Relaxed structures: YNi

Biaxial strain was applied to YNi in the (100) plane. Positive strain is tensile. The atoms and the rest of the lattice relaxed, so that the only stress is the imposed one.

YNi (Pnma), +0.75% biaxial strain in the (100) plane, relaxed in PBEsol (VASP):
{"group": "Pnma", "cell": {"a": 6.973, "b": 4.097, "c": 5.439}, "sites": [["Ni", "4c", 0.0359, 0.75, 0.377], ["Y", "4c", 0.1804, 0.75, 0.8666]]}

YNi (Pnma), +1.5% biaxial strain in the (100) plane, relaxed in PBEsol (VASP):
{"group": "Pnma", "cell": {"a": 6.907, "b": 4.128, "c": 5.479}, "sites": [["Ni", "4c", 0.0358, 0.75, 0.3766], ["Y", "4c", 0.1807, 0.75, 0.8653]]}

YNi (Pnma), +2.25% biaxial strain in the (100) plane, relaxed in PBEsol (VASP):
{"group": "Pnma", "cell": {"a": 6.841, "b": 4.158, "c": 5.52}, "sites": [["Ni", "4c", 0.0358, 0.75, 0.376], ["Y", "4c", 0.1809, 0.75, 0.8641]]}

YNi (Pnma), +2.25% biaxial strain in the (100) plane, other dimensions held, relaxed in PBEsol (VASP):
{"group": "Pnma", "cell": {"a": 7.038, "b": 4.158, "c": 5.52}, "sites": [["Ni", "4c", 0.0349, 0.75, 0.3797], ["Y", "4c", 0.1813, 0.75, 0.8651]]}
